Relaxed structures: Zr5In3

In Zr5In3, every Zr atom was replaced by Hf or Ta. Each began in the structure of Zr5In3, and the atoms and the lattice relaxed within its symmetry.

Zr5In3 (Cmmm), relaxed in PBEsol:
{"group": "Cmmm", "cell": {"a": 8.803, "b": 8.838, "c": 4.418}, "sites": [["In", "2b", 0, 0.5, 0], ["In", "4h", 0.2496, 0.5, 0.5], ["Zr", "2a", 0, 0, 0], ["Zr", "4e", 0.25, 0.25, 0], ["Zr", "4j", 0, 0.241, 0.5]]}

Zr5In3 (Cmmm), relaxed in HSE06:
{"group": "Cmmm", "cell": {"a": 8.79, "b": 9.033, "c": 4.478}, "sites": [["In", "2b", 0, 0.5, 0], ["In", "4h", 0.2481, 0.5, 0.5], ["Zr", "2a", 0, 0, 0], ["Zr", "4e", 0.25, 0.25, 0], ["Zr", "4j", 0, 0.2368, 0.5]]}

Hf5In3 (Cmmm), relaxed in HSE06:
{"group": "Cmmm", "cell": {"a": 8.713, "b": 9.054, "c": 4.438}, "sites": [["Hf", "2a", 0, 0, 0], ["Hf", "4e", 0.25, 0.25, 0], ["Hf", "4j", 0, 0.2363, 0.5], ["In", "2b", 0, 0.5, 0], ["In", "4h", 0.2482, 0.5, 0.5]]}

Ta5In3 (Cmmm), relaxed in PBEsol:
{"group": "Cmmm", "cell": {"a": 8.93, "b": 8.941, "c": 3.722}, "sites": [["In", "2b", 0, 0.5, 0], ["In", "4h", 0.2459, 0, 0.5], ["Ta", "2a", 0, 0, 0], ["Ta", "4e", 0.25, 0.25, 0], ["Ta", "4j", 0, 0.2441, 0.5]]}

Ta5In3 (Cmmm), relaxed in HSE06:
{"group": "Cmmm", "cell": {"a": 8.979, "b": 9.003, "c": 3.753}, "sites": [["In", "2b", 0, 0.5, 0], ["In", "4h", 0.2453, 0, 0.5], ["Ta", "2a", 0, 0, 0], ["Ta", "4e", 0.25, 0.25, 0], ["Ta", "4j", 0, 0.2447, 0.5]]}

Ta5In3 (Cmmm), held on the lattice of Zr5In3, relaxed in r2SCAN:
{"group": "Cmmm", "cell": {"a": 8.912, "b": 8.938, "c": 4.472}, "sites": [["In", "2b", 0, 0.5, 0], ["In", "4h", 0.242, 0, 0.5], ["Ta", "2a", 0, 0, 0], ["Ta", "4e", 0.25, 0.25, 0], ["Ta", "4j", 0, 0.2398, 0.5]]}

Ta5In3 (Cmmm), held on the lattice of Zr5In3, relaxed in PBEsol:
{"group": "Cmmm", "cell": {"a": 8.804, "b": 8.836, "c": 4.419}, "sites": [["In", "2b", 0, 0.5, 0], ["In", "4h", 0.2437, 0, 0.5], ["Ta", "2a", 0, 0, 0], ["Ta", "4e", 0.25, 0.25, 0], ["Ta", "4j", 0, 0.2393, 0.5]]}

Ta5In3 (Cmmm), held on the lattice of Zr5In3, relaxed in HSE06:
{"group": "Cmmm", "cell": {"a": 8.791, "b": 9.033, "c": 4.478}, "sites": [["In", "2b", 0, 0.5, 0], ["In", "4h", 0.2413, 0, 0.5], ["Ta", "2a", 0, 0, 0], ["Ta", "4e", 0.25, 0.25, 0], ["Ta", "4j", 0, 0.2405, 0.5]]}
